Relaxed structures: PbSn2SSe2

The amount of Bi in PbSn2SSe2 was varied, by putting it in place of one Sn atom (next to 3 S and 3 Se) in cells of 24 and 12 atoms. In each cell the atoms and the lattice relaxed.

PbSn2SSe2 (P3m1), relaxed in LDA (CP2K):
{"group": "P3m1", "cell": {"a": 4.149, "c": 10.162}, "sites": [["Pb", "1a", 0, 0, 0.9922], ["S", "1b", "1/3", "2/3", 0.8267], ["Se", "1a", 0, 0, 0.5038], ["Se", "1c", "2/3", "1/3", 0.1671], ["Sn", "1b", "1/3", "2/3", 0.3364], ["Sn", "1c", "2/3", "1/3", 0.6738]]}

Bi substituting for Sn (next to 3 S and 3 Se) in PbSn2SSe2 (P3m1), 12.5% Bi, relaxed in r2SCAN (our DFT code) (doubtful: the cells may differ in a second way, such as a distortion that only some of them made, so their differences needn't come from the stated change):
{"group": "P3m1", "cell": {"a": 8.552, "c": 10.39}, "sites": [["Bi", "1a", 0, 0, 0.6623], ["Pb", "1c", "2/3", "1/3", 0.9856], ["Pb", "3d", 0.1677, 0.3354, 0.9838], ["S", "1b", "1/3", "2/3", 0.8374], ["S", "3d", 0.3353, 0.1676, 0.8307], ["Se", "1a", 0, 0, 0.1784], ["Se", "1c", "2/3", "1/3", 0.5133], ["Se", "3d", 0.0037, 0.5019, 0.175], ["Se", "3d", 0.1642, 0.3283, 0.5119], ["Sn", "1b", "1/3", "2/3", 0.3212], ["Sn", "3d", 0.3308, 0.1654, 0.3308], ["Sn", "3d", 0.5023, 0.0047, 0.6683]]}

Bi substituting for Sn (next to 3 S and 3 Se) in PbSn2SSe2 (P3m1), 12.5% Bi, relaxed in PBEsol (our DFT code):
{"group": "P3m1", "cell": {"a": 8.459, "c": 10.178}, "sites": [["Bi", "1a", 0, 0, 0.6695], ["Pb", "1c", "2/3", "1/3", 0.9919], ["Pb", "3d", 0.1666, 0.3332, 0.9902], ["S", "1b", "1/3", "2/3", 0.8268], ["S", "3d", 0.3316, 0.1658, 0.8257], ["Se", "1a", 0, 0, 0.1704], ["Se", "1c", "2/3", "1/3", 0.5054], ["Se", "3d", 0.0008, 0.5004, 0.1707], ["Se", "3d", 0.1661, 0.3321, 0.5066], ["Sn", "1b", "1/3", "2/3", 0.329], ["Sn", "3d", 0, 0.5, 0.6729], ["Sn", "3d", 0.3339, 0.167, 0.3363]]}

Bi substituting for Sn (next to 3 S and 3 Se) in PbSn2SSe2 (P3m1), 12.5% Bi, relaxed in LDA (CP2K):
{"group": "P3m1", "cell": {"a": 8.379, "c": 10.046}, "sites": [["Bi", "1a", 0, 0, 0.6695], ["Pb", "1c", "2/3", "1/3", 0.9919], ["Pb", "3d", 0.1667, 0.3333, 0.9899], ["S", "1b", "1/3", "2/3", 0.8292], ["S", "3d", 0.3349, 0.1675, 0.8286], ["Se", "1a", 0, 0, 0.1692], ["Se", "1c", "2/3", "1/3", 0.5059], ["Se", "3d", 0.0012, 0.5006, 0.1695], ["Se", "3d", 0.1667, 0.3334, 0.5063], ["Sn", "1b", "1/3", "2/3", 0.3274], ["Sn", "3d", 0.3337, 0.1669, 0.3348], ["Sn", "3d", 0.5002, 0.0005, 0.6733]]}

Bi substituting for Sn (next to 3 S and 3 Se) in PbSn2SSe2 (P3m1), 25% Bi, spin-polarized, relaxed in r2SCAN (our DFT code):
12
Lattice="2.1142 -3.6619 0 -4.2284 0 0 0 0 -21.2873" pbc="T T T"
Pb 0 0 -21.077
S -2.114 -1.221 -19.477
Sn 0 -2.441 -17.731
Se 0 0 -16.044
Sn -2.114 -1.221 -14.214
Se 0 -2.441 -12.479
Pb 0 0 -10.613
S -2.114 -1.221 -8.778
Bi 0 -2.441 -7.153
Se 0 0 -5.48
Sn -2.114 -1.221 -3.453
Se 0 -2.441 -1.869

Bi substituting for Sn (next to 3 S and 3 Se) in PbSn2SSe2 (P3m1), 25% Bi, spin-polarized, relaxed in PBEsol (our DFT code):
12
Lattice="2.0911 -3.622 0 -4.1823 0 0 0 0 -20.9463" pbc="T T T"
Pb 0 0 -20.779
S -2.091 -1.207 -19.127
Sn 0 -2.415 -17.498
Se 0 0 -15.77
Sn -2.091 -1.207 -14.031
Se 0 -2.415 -12.269
Pb 0 0 -10.471
S -2.091 -1.207 -8.623
Bi 0 -2.415 -7.042
Se 0 0 -5.326
Sn -2.091 -1.207 -3.421
Se 0 -2.415 -1.794

Bi substituting for Sn (next to 3 S and 3 Se) in PbSn2SSe2 (P3m1), 25% Bi, spin-polarized, relaxed in LDA (CP2K):
12
Lattice="2.0723 -3.5893 0 -4.1446 0 0 0 0 -20.7079" pbc="T T T"
Pb 0 0 -20.534
S -2.072 -1.196 -18.927
Sn 0 -2.393 -17.298
Se 0 0 -15.597
Sn -2.072 -1.196 -13.86
Se 0 -2.393 -12.129
Pb 0 0 -10.357
S -2.072 -1.196 -8.584
Bi 0 -2.393 -6.966
Se 0 0 -5.242
Sn -2.072 -1.196 -3.358
Se 0 -2.393 -1.749
